Relaxed structures: Cd5Zn2S6Se

A uniaxial stress strained Cd5Zn2S6Se along [0001]. Positive strain is tensile. Indices refer to the conventional cell of the ordered crystal (R3m). The atoms and the rest of the lattice relaxed, so that the only stress is the imposed one.

Cd5Zn2S6Se (R3m), relaxed in PBEsol (VASP):
{"group": "R3m", "cell": {"a": 4.05, "c": 69.868}, "sites": [["Cd", "3a", 0, 0, 0.143], ["Cd", "3a", 0, 0, 0.287], ["Cd", "3a", 0, 0, 0.4274], ["Cd", "3a", 0, 0, 0.7117], ["Cd", "3a", 0, 0, 0.8588], ["S", "3a", 0, 0, 0.0321], ["S", "3a", 0, 0, 0.179], ["S", "3a", 0, 0, 0.3231], ["S", "3a", 0, 0, 0.4633], ["S", "3a", 0, 0, 0.6073], ["S", "3a", 0, 0, 0.7476], ["Se", "3a", 0, 0, 0.8964], ["Zn", "3a", 0, 0, 0.5743], ["Zn", "3a", 0, 0, 0.999]]}

Cd5Zn2S6Se (R3m), -1% uniaxial strain along [0001], relaxed in r2SCAN (VASP):
{"group": "R3m", "cell": {"a": 4.093, "c": 69.75}, "sites": [["Cd", "3a", 0, 0, 0.1412], ["Cd", "3a", 0, 0, 0.2886], ["Cd", "3a", 0, 0, 0.5728], ["Cd", "3a", 0, 0, 0.7132], ["Cd", "3a", 0, 0, 0.8571], ["S", "3a", 0, 0, 0.2523], ["S", "3a", 0, 0, 0.3925], ["S", "3a", 0, 0, 0.5366], ["S", "3a", 0, 0, 0.6768], ["S", "3a", 0, 0, 0.8208], ["S", "3a", 0, 0, 0.9679], ["Se", "3a", 0, 0, 0.1034], ["Zn", "3a", 0, 0, 0.0011], ["Zn", "3a", 0, 0, 0.4257]]}

Cd5Zn2S6Se (R3m), -1% uniaxial strain along [0001], relaxed in PBEsol (VASP):
{"group": "R3m", "cell": {"a": 4.063, "c": 69.169}, "sites": [["Cd", "3a", 0, 0, 0.1429], ["Cd", "3a", 0, 0, 0.2869], ["Cd", "3a", 0, 0, 0.4272], ["Cd", "3a", 0, 0, 0.7115], ["Cd", "3a", 0, 0, 0.8586], ["S", "3a", 0, 0, 0.0323], ["S", "3a", 0, 0, 0.1791], ["S", "3a", 0, 0, 0.3233], ["S", "3a", 0, 0, 0.4634], ["S", "3a", 0, 0, 0.6075], ["S", "3a", 0, 0, 0.7478], ["Se", "3a", 0, 0, 0.8965], ["Zn", "3a", 0, 0, 0.5742], ["Zn", "3a", 0, 0, 0.9989]]}

Cd5Zn2S6Se (R3m), -2% uniaxial strain along [0001], relaxed in r2SCAN (VASP):
{"group": "R3m", "cell": {"a": 4.106, "c": 69.045}, "sites": [["Cd", "3a", 0, 0, 0.1428], ["Cd", "3a", 0, 0, 0.2867], ["Cd", "3a", 0, 0, 0.427], ["Cd", "3a", 0, 0, 0.7113], ["Cd", "3a", 0, 0, 0.8586], ["S", "3a", 0, 0, 0.0322], ["S", "3a", 0, 0, 0.1793], ["S", "3a", 0, 0, 0.3233], ["S", "3a", 0, 0, 0.4636], ["S", "3a", 0, 0, 0.6077], ["S", "3a", 0, 0, 0.7478], ["Se", "3a", 0, 0, 0.8968], ["Zn", "3a", 0, 0, 0.5742], ["Zn", "3a", 0, 0, 0.9987]]}

Cd5Zn2S6Se (R3m), -2% uniaxial strain along [0001], relaxed in PBEsol (VASP):
{"group": "R3m", "cell": {"a": 4.076, "c": 68.47}, "sites": [["Cd", "3a", 0, 0, 0.1427], ["Cd", "3a", 0, 0, 0.2867], ["Cd", "3a", 0, 0, 0.4271], ["Cd", "3a", 0, 0, 0.7114], ["Cd", "3a", 0, 0, 0.8585], ["S", "3a", 0, 0, 0.0324], ["S", "3a", 0, 0, 0.1793], ["S", "3a", 0, 0, 0.3234], ["S", "3a", 0, 0, 0.4636], ["S", "3a", 0, 0, 0.6076], ["S", "3a", 0, 0, 0.7479], ["Se", "3a", 0, 0, 0.8966], ["Zn", "3a", 0, 0, 0.574], ["Zn", "3a", 0, 0, 0.9988]]}

Cd5Zn2S6Se (R3m), -3% uniaxial strain along [0001], relaxed in r2SCAN (VASP):
{"group": "R3m", "cell": {"a": 4.119, "c": 68.341}, "sites": [["Cd", "3a", 0, 0, 0.1426], ["Cd", "3a", 0, 0, 0.2865], ["Cd", "3a", 0, 0, 0.4269], ["Cd", "3a", 0, 0, 0.7111], ["Cd", "3a", 0, 0, 0.8584], ["S", "3a", 0, 0, 0.0324], ["S", "3a", 0, 0, 0.1795], ["S", "3a", 0, 0, 0.3235], ["S", "3a", 0, 0, 0.4637], ["S", "3a", 0, 0, 0.6078], ["S", "3a", 0, 0, 0.748], ["Se", "3a", 0, 0, 0.8969], ["Zn", "3a", 0, 0, 0.5741], ["Zn", "3a", 0, 0, 0.9986]]}

Cd5Zn2S6Se (R3m), -3% uniaxial strain along [0001], relaxed in PBEsol (VASP):
{"group": "R3m", "cell": {"a": 4.089, "c": 67.771}, "sites": [["Cd", "3a", 0, 0, 0.1417], ["Cd", "3a", 0, 0, 0.2888], ["Cd", "3a", 0, 0, 0.5731], ["Cd", "3a", 0, 0, 0.7134], ["Cd", "3a", 0, 0, 0.8574], ["S", "3a", 0, 0, 0.2519], ["S", "3a", 0, 0, 0.3922], ["S", "3a", 0, 0, 0.5363], ["S", "3a", 0, 0, 0.6764], ["S", "3a", 0, 0, 0.8206], ["S", "3a", 0, 0, 0.9674], ["Se", "3a", 0, 0, 0.1032], ["Zn", "3a", 0, 0, 0.0013], ["Zn", "3a", 0, 0, 0.4261]]}

Cd5Zn2S6Se (R3m), -3% uniaxial strain along [0001], other dimensions held, relaxed in r2SCAN (VASP):
{"group": "R3m", "cell": {"a": 4.08, "c": 68.341}, "sites": [["Cd", "3a", 0, 0, 0.1427], ["Cd", "3a", 0, 0, 0.2867], ["Cd", "3a", 0, 0, 0.427], ["Cd", "3a", 0, 0, 0.7112], ["Cd", "3a", 0, 0, 0.8586], ["S", "3a", 0, 0, 0.0323], ["S", "3a", 0, 0, 0.1794], ["S", "3a", 0, 0, 0.3234], ["S", "3a", 0, 0, 0.4636], ["S", "3a", 0, 0, 0.6077], ["S", "3a", 0, 0, 0.7478], ["Se", "3a", 0, 0, 0.8969], ["Zn", "3a", 0, 0, 0.5741], ["Zn", "3a", 0, 0, 0.9986]]}

Cd5Zn2S6Se (R3m), -3% uniaxial strain along [0001], other dimensions held, relaxed in PBEsol (VASP):
{"group": "R3m", "cell": {"a": 4.05, "c": 67.771}, "sites": [["Cd", "3a", 0, 0, 0.1427], ["Cd", "3a", 0, 0, 0.2867], ["Cd", "3a", 0, 0, 0.427], ["Cd", "3a", 0, 0, 0.7113], ["Cd", "3a", 0, 0, 0.8585], ["S", "3a", 0, 0, 0.0324], ["S", "3a", 0, 0, 0.1793], ["S", "3a", 0, 0, 0.3235], ["S", "3a", 0, 0, 0.4636], ["S", "3a", 0, 0, 0.6077], ["S", "3a", 0, 0, 0.7479], ["Se", "3a", 0, 0, 0.8967], ["Zn", "3a", 0, 0, 0.574], ["Zn", "3a", 0, 0, 0.9986]]}
